Relaxed structures: Cu2Te2O5Cl2

In Cu2Te2O5Cl2, one Cl atom in 8 was replaced by F, S or Br. All runs used one cell of 44 atoms, in which the atoms and the lattice relaxed.

Cu2Te2O5Cl2 (P-4), spin-polarized, not the ground state, relaxed in r2SCAN:
{"group": "P-4", "cell": {"a": 7.693, "c": 6.324}, "sites": [["Cl", "4h", 0.0957, 0.7699, 0.8152], ["Cu", "4h", 0.2715, 0.542, 0.8456], ["O", "2g", 0, 0.5, 0.2268], ["O", "4h", 0.2331, 0.4697, 0.5558], ["O", "4h", 0.3322, 0.5798, 0.1421], ["Te", "4h", 0.1744, 0.6455, 0.3609]]}

Cu2Te2O5Cl2 (P-4), spin-polarized, not the ground state, relaxed in PBEsol:
{"group": "P-4", "cell": {"a": 7.569, "c": 6.322}, "sites": [["Cl", "4h", 0.2784, 0.405, 0.195], ["Cu", "4h", 0.0451, 0.232, 0.1539], ["O", "2g", 0, 0.5, 0.7774], ["O", "4h", 0.0332, 0.7302, 0.4412], ["O", "4h", 0.0855, 0.1674, 0.8614], ["Te", "4h", 0.1513, 0.3261, 0.6363]]}

Cu2Te2O5Cl2 (P-4), spin-polarized, not the ground state, relaxed in HSE06:
{"group": "P-4", "cell": {"a": 7.818, "c": 6.348}, "sites": [["Cl", "4h", 0.2564, 0.4061, 0.1849], ["Cu", "4h", 0.0358, 0.2267, 0.1529], ["O", "2g", 0, 0.5, 0.7559], ["O", "4h", 0.0331, 0.7417, 0.4435], ["O", "4h", 0.075, 0.1703, 0.8565], ["Te", "4h", 0.1381, 0.3203, 0.6343]]}

F substituting for Cl in Cu2Te2O5Cl2 (P-4), 1 in 8, spin-polarized, not the ground state, relaxed in r2SCAN:
44
Lattice="7.6541 0.0232 6.2872 -0.0146 7.6981 6.3326 -0.0036 -7.6407 6.2636" pbc="T T T"
O 2.06 0.247 2.774
O 0.213 -2.046 3.479
Te 2.505 -1.088 4.033
O 3.814 0.062 4.865
Cl 2.076 3.15 5.109
Cu 0.317 -5.89 5.292
Cu 0.302 1.829 5.321
O 1.262 -0.577 5.387
O 0.576 -6.365 7.161
O 6.988 -1.25 7.16
O 0.624 1.344 7.183
Cu 1.746 -0.278 7.259
Cu 5.862 0.373 7.253
Cl 3.09 -2.037 7.442
Cl 4.522 2.132 7.456
Cl 3.053 5.601 7.494
O 0.025 -3.781 7.662
Te 1.125 -5.136 8.515
Te 6.513 -2.479 8.539
Te 1.115 2.562 8.562
O 5.582 -0.182 9.099
O 2.038 0.274 9.093
O 0.206 -2.035 9.786
O 7.422 2.12 9.771
Te 5.153 -6.489 10.212
Te 2.479 -1.075 10.332
Te 5.116 1.182 10.316
O 3.8 0.058 11.202
Cl 5.545 -3.039 11.412
Cl 2.128 3.077 11.482
Cl 5.545 4.562 11.47
O 6.332 -6.952 11.643
Cu 7.308 -1.698 11.591
Cu 7.283 5.944 11.631
O 1.237 -0.577 11.692
O 6.322 0.756 11.724
O 7.012 -1.227 13.459
Cu 1.696 -0.286 13.564
Cu 5.913 0.386 13.599
F 4.935 1.901 14.029
O 7.636 3.911 13.996
Te 6.525 -2.467 14.828
O 5.587 -0.221 15.409
O 7.415 2.138 16.081

F substituting for Cl in Cu2Te2O5Cl2 (P-4), 1 in 8, spin-polarized, not the ground state, relaxed in PBEsol:
44
Lattice="7.547 0.0216 6.2907 -0.0069 7.5775 6.3255 -0.0026 -7.53 6.2675" pbc="T T T"
O 2.061 0.269 2.753
O 0.24 -2.036 3.496
Te 2.48 -1.112 4.013
O 3.764 0.057 4.887
Cl 2.103 3.103 5.049
Cu 0.333 -5.78 5.296
Cu 0.321 1.82 5.325
O 1.245 -0.609 5.407
O 0.616 -6.276 7.141
O 6.859 -1.226 7.141
Cu 5.762 0.389 7.247
O 0.658 1.315 7.161
Cu 1.754 -0.299 7.253
Cl 3.054 -2.074 7.504
Cl 4.462 2.158 7.516
O 0.017 -3.735 7.641
Cl 3.019 5.448 7.55
Te 1.145 -5.059 8.539
Te 6.38 -2.43 8.565
Te 1.137 2.528 8.574
O 5.494 -0.209 9.078
O 2.042 0.288 9.071
O 0.238 -2.033 9.8
O 7.294 2.099 9.794
Te 5.084 -6.353 10.198
Te 2.453 -1.111 10.305
Te 5.045 1.195 10.301
O 3.756 0.04 11.219
Cl 5.421 -3.008 11.351
Cl 2.143 3.05 11.401
Cl 5.411 4.505 11.391
Cu 7.196 -1.71 11.598
Cu 7.172 5.83 11.629
O 6.251 -6.819 11.668
O 1.229 -0.615 11.707
O 6.232 0.791 11.758
O 6.88 -1.215 13.439
Cu 1.711 -0.312 13.556
Cu 5.814 0.386 13.603
O 7.515 3.84 13.972
F 4.851 1.905 14.138
Te 6.395 -2.438 14.853
O 5.503 -0.256 15.394
O 7.292 2.11 16.097

F substituting for Cl in Cu2Te2O5Cl2 (P-4), 1 in 8, spin-polarized, not the ground state, relaxed in HSE06:
44
Lattice="7.806 0.0031 6.3322 -0.0111 7.8191 6.3482 0.0164 -7.7856 6.3091" pbc="T T T"
O 2.028 0.275 2.784
O 0.248 -2.009 3.503
Te 2.51 -1.055 4.011
O 3.892 0.04 4.773
Cl 2.006 3.202 5.142
Cu 0.285 -6.013 5.34
O 1.318 -0.562 5.406
Cu 0.263 1.824 5.359
O 0.581 -6.462 7.215
O 7.185 -1.308 7.223
O 0.599 1.366 7.228
Cu 1.774 -0.249 7.284
Cu 6 0.307 7.291
Cl 3.176 -1.975 7.479
Cl 4.598 2.031 7.509
Cl 3.142 5.812 7.504
O 0.028 -3.875 7.823
Te 1.098 -5.277 8.605
Te 6.71 -2.49 8.631
Te 1.081 2.547 8.63
O 5.768 -0.23 9.149
O 2.013 0.285 9.129
O 0.265 -2.03 9.844
O 7.545 2.051 9.843
Te 5.328 -6.7 10.261
Te 2.505 -1.043 10.347
Te 5.286 1.127 10.344
O 3.878 0.064 11.142
Cl 5.786 -3.136 11.482
Cl 2.051 3.152 11.512
Cl 5.781 4.609 11.527
O 6.46 -7.146 11.724
Cu 7.522 -1.749 11.677
O 1.305 -0.564 11.738
Cu 7.494 6.033 11.701
O 6.438 0.683 11.783
O 7.222 -1.31 13.554
Cu 1.742 -0.259 13.617
Cu 6.067 0.291 13.67
F 5.009 1.745 14.118
O 7.788 3.939 14.19
Te 6.735 -2.496 14.959
O 5.816 -0.3 15.503
O 7.552 2.059 16.175

S substituting for Cl in Cu2Te2O5Cl2 (P-4), 1 in 8, spin-polarized, not the ground state, relaxed in r2SCAN:
44
Lattice="7.7603 0.0339 6.3065 0.0276 7.7179 6.314 0.0316 -7.6463 6.228" pbc="T T T"
O 1.943 0.224 2.776
O 0.26 -2.101 3.472
Te 2.553 -1.066 4.005
O 3.841 0.15 4.754
Cl 2.123 3.129 5.092
Cu 0.324 -5.924 5.259
Cu 0.337 1.81 5.334
O 1.318 -0.595 5.381
O 0.585 -6.388 7.128
O 7.12 -1.257 7.184
Cu 1.818 -0.285 7.24
O 0.693 1.334 7.173
Cu 6 0.366 7.262
Cl 3.194 -2.026 7.413
Cl 4.646 2.12 7.484
Cl 3.161 5.657 7.489
O 0.085 -3.805 7.638
O 0.102 3.907 7.651
Te 1.172 -5.199 8.497
Te 6.67 -2.512 8.544
Te 1.203 2.57 8.533
O 5.745 -0.158 9.133
O 2.127 0.278 9.061
O 0.277 -2.017 9.73
O 7.524 2.131 9.824
Te 5.257 -6.341 10.212
Te 2.583 -1.074 10.289
Te 5.241 1.187 10.341
O 3.901 0.053 11.164
Cl 5.68 -3.013 11.434
Cl 2.169 3.098 11.432
Cl 5.661 4.657 11.438
O 6.482 -7.036 11.6
Cu 7.473 -1.713 11.592
O 1.339 -0.572 11.638
Cu 7.414 6.022 11.613
O 6.448 0.726 11.784
O 7.172 -1.214 13.449
Cu 1.776 -0.279 13.5
Cu 6.028 0.374 13.594
S 4.715 2.041 13.916
Te 6.709 -2.483 14.809
O 5.818 -0.061 15.351
O 7.586 2.208 16.063

S substituting for Cl in Cu2Te2O5Cl2 (P-4), 1 in 8, spin-polarized, not the ground state, relaxed in PBEsol:
44
Lattice="7.5887 0.0494 6.3128 0.0513 7.5494 6.3102 0.0096 -7.4926 6.2408" pbc="T T T"
O 1.929 0.228 2.773
O 0.276 -2.113 3.495
Te 2.502 -1.122 3.995
O 3.736 0.124 4.832
Cl 2.172 3.072 5.014
Cu 0.331 -5.786 5.262
Cu 0.369 1.815 5.338
O 1.284 -0.692 5.425
O 0.604 -6.254 7.118
O 0.767 1.281 7.141
O 6.931 -1.22 7.172
Cu 1.831 -0.341 7.244
Cu 5.859 0.399 7.274
Cl 3.123 -2.124 7.521
Cl 4.558 2.175 7.537
Cl 3.135 5.459 7.525
O 0.055 -3.712 7.613
O 0.132 3.8 7.612
Te 1.182 -5.069 8.52
Te 6.472 -2.477 8.558
Te 1.251 2.495 8.558
O 2.154 0.278 9.042
O 5.6 -0.158 9.125
O 0.285 -1.971 9.742
O 7.339 2.147 9.851
Te 5.077 -6.159 10.247
Te 2.566 -1.106 10.296
Te 5.124 1.241 10.324
O 3.841 0.057 11.218
Cl 5.465 -2.985 11.34
Cl 2.2 3.04 11.365
Cl 5.483 4.569 11.391
O 6.327 -6.855 11.641
Cu 7.266 -1.73 11.606
Cu 7.25 5.896 11.613
O 1.319 -0.598 11.666
O 6.306 0.841 11.831
O 6.894 -1.168 13.415
Cu 1.772 -0.311 13.514
Cu 5.825 0.433 13.602
S 4.59 2.159 14.001
Te 6.485 -2.405 14.848
O 5.585 -0.078 15.343
O 7.407 2.167 16.078

Br substituting for Cl in Cu2Te2O5Cl2 (P-4), 1 in 8, spin-polarized, not the ground state, relaxed in r2SCAN:
44
Lattice="7.7356 -0.0192 6.3333 -0.0012 7.7062 6.3117 0.008 -7.7353 6.3468" pbc="T T T"
O 2.045 0.227 2.815
O 0.243 -2.058 3.524
Te 2.511 -1.126 4.037
O 3.871 -0.021 4.878
Cl 2.068 3.094 5.172
Cu 0.321 -5.973 5.372
O 1.307 -0.625 5.432
Cu 0.322 1.731 5.357
O 0.622 -6.44 7.247
O 7.143 -1.323 7.238
O 0.608 1.27 7.234
Cu 1.768 -0.338 7.308
Cu 5.984 0.286 7.307
Cl 3.135 -2.08 7.495
Cl 4.618 2.032 7.493
Cl 3.132 5.645 7.472
O 0.004 3.835 7.773
Te 1.106 -5.231 8.643
Te 6.628 -2.53 8.625
Te 1.115 2.485 8.618
O 5.693 -0.267 9.139
O 2.059 0.213 9.141
O 0.244 -2.076 9.849
O 7.488 2.011 9.862
Te 5.236 -6.636 10.406
Te 2.521 -1.139 10.368
Te 5.239 1.082 10.372
O 3.877 -0.031 11.203
Cl 5.677 -3.155 11.499
Cl 2.032 3.135 11.481
Cl 5.663 4.597 11.466
Cu 7.431 -1.802 11.693
Cu 7.426 5.936 11.669
O 6.456 -7.165 11.78
O 1.314 -0.631 11.758
O 6.446 0.558 11.76
O 7.148 -1.343 13.568
Cu 1.775 -0.345 13.635
Cu 5.994 0.277 13.636
Br 4.538 2.139 13.8
O 7.715 -3.916 14.128
Te 6.62 -2.541 14.956
O 5.693 -0.265 15.466
O 7.502 2.003 16.182

Br substituting for Cl in Cu2Te2O5Cl2 (P-4), 1 in 8, spin-polarized, not the ground state, relaxed in PBEsol:
44
Lattice="7.6143 -0.0211 6.3306 -0.0048 7.5848 6.3107 0.0104 -7.6117 6.3437" pbc="T T T"
O 2.037 0.249 2.795
O 0.263 -2.046 3.54
Te 2.475 -1.15 4.019
O 3.81 -0.019 4.903
Cl 2.095 3.052 5.105
Cu 0.341 -5.852 5.374
Cu 0.338 1.73 5.359
O 1.283 -0.652 5.45
O 0.656 -6.342 7.223
O 6.986 -1.302 7.213
O 0.636 1.248 7.212
Cu 1.763 -0.353 7.302
Cu 5.862 0.303 7.304
Cl 3.084 5.494 7.537
Cl 3.087 -2.108 7.556
Cl 4.54 2.062 7.56
O 0.006 3.777 7.746
Te 6.481 -2.498 8.64
Te 1.141 2.45 8.633
Te 1.138 -5.147 8.658
O 5.576 -0.287 9.119
O 2.046 0.234 9.121
O 0.262 -2.064 9.865
O 7.348 1.999 9.877
Te 2.482 -1.163 10.348
Te 5.153 -6.487 10.383
Te 5.151 1.107 10.353
O 3.813 -0.03 11.228
Cl 5.53 -3.113 11.43
Cl 2.07 3.083 11.412
Cl 5.511 4.512 11.398
Cu 7.293 -1.798 11.69
Cu 7.281 5.813 11.669
O 6.359 -7.008 11.797
O 1.287 -0.662 11.776
O 6.348 0.584 11.776
O 6.998 -1.32 13.542
Cu 1.772 -0.36 13.626
Cu 5.875 0.292 13.626
Br 4.46 2.169 13.838
O 7.602 -3.856 14.096
Te 6.477 -2.51 14.966
O 5.578 -0.281 15.44
O 7.36 1.996 16.196

Br substituting for Cl in Cu2Te2O5Cl2 (P-4), 1 in 8, spin-polarized, not the ground state, relaxed in HSE06:
44
Lattice="7.8499 -0.011 6.3514 0.0018 7.8329 6.3363 0.001 -7.8555 6.3631" pbc="T T T"
O 2.015 0.255 2.821
O 0.268 -2.027 3.537
Te 2.512 -1.085 4.024
O 3.926 -0.013 4.79
Cl 1.994 3.165 5.185
Cu 0.272 -6.08 5.394
O 1.343 -0.597 5.44
Cu 0.279 1.751 5.382
O 0.587 -6.522 7.276
O 7.28 -1.355 7.267
Cu 1.779 -0.292 7.322
Cu 6.084 0.252 7.321
O 0.582 1.314 7.265
Cl 3.19 -2.01 7.524
Cl 4.677 1.973 7.521
Cl 3.191 5.839 7.506
O 0.004 3.9 7.905
Te 1.067 -5.354 8.695
Te 6.779 -2.525 8.679
Te 1.075 2.489 8.676
O 5.836 -0.286 9.165
O 2.027 0.245 9.167
O 0.267 -2.034 9.883
O 7.58 1.992 9.892
Te 5.342 -6.788 10.403
Te 2.515 -1.096 10.373
Te 5.348 1.048 10.377
O 3.933 -0.029 11.136
Cl 5.86 -3.209 11.53
Cl 1.962 3.197 11.519
Cl 5.853 4.663 11.501
Cu 7.585 -1.804 11.735
Cu 7.583 6.056 11.717
O 6.524 -7.302 11.802
O 1.347 -0.599 11.787
O 6.521 0.543 11.787
O 7.282 -1.368 13.617
Cu 1.784 -0.296 13.67
Cu 6.089 0.25 13.668
Br 4.593 2.096 13.834
O 7.835 -3.961 14.276
Te 6.774 -2.532 15.029
O 5.828 -0.277 15.508
O 7.586 1.984 16.236
